Hexagonal YGaTl from first principles

This crystal was derived from YGaPb (P-62m; itself made from PrPdPb by substitution) by replacing Pb by Sn, then replacing Sn by Tl.

Method
PBEsol: plane-wave DFT (GPAW), gave the structure
SevenNet-l3i5: machine-learned potential, relaxed for itself
r2SCAN: meta-GGA DFT (VASP), at the PBEsol geometry
PBE: plane-wave DFT (VASP), relaxed for itself

Computing times, on virtual CPUs of a shared server
Method | k-points | One run
PBEsol (GPAW) | 5×5×8 | 2 min on 2 CPUs
PBE (VASP) | 5×5×8 | not given
r2SCAN (VASP) | 5×5×8 | not given
SevenNet-l3i5 | n/a | under 1 s on 1 CPU
One run is the wall time to compute the 9-atom cell from scratch, at fixed geometry with those k-points, plus any analysis of its bands, orbitals and charges, which differs between methods.

The density of states is a broadened average over interpolated bands, and can be 20% or more from the value at the Fermi level itself.

Structure
Hexagonal, P-62m (No. 189), with a = 7.499 Å, c = 4.224 Å
Ga 2c (1/3, 2/3, 0), 1b (0, 0, 1/2)
Y 3g (0, 0.6079, 1/2)
Tl 3f (0, 0.2679, 0)

Properties
Property | Method and value
Formation energy (eV/atom) | PBEsol gives −0.452, SevenNet-l3i5 gives −0.409, PBE gives −0.357
Volume per atom (Å³) | PBEsol gives 22.86, SevenNet-l3i5 gives 24.14, PBE gives 24.28
Bulk modulus (GPa) | SevenNet-l3i5 gives 67
Density of states at E_F (states/eV per atom) | PBEsol gives 0.64, r2SCAN gives 0.58, PBE gives 0.65

It has no band gap in PBEsol.

Stability
At 0 K, SevenNet-l3i5 finds no imaginary vibration in a supercell of 18 atoms.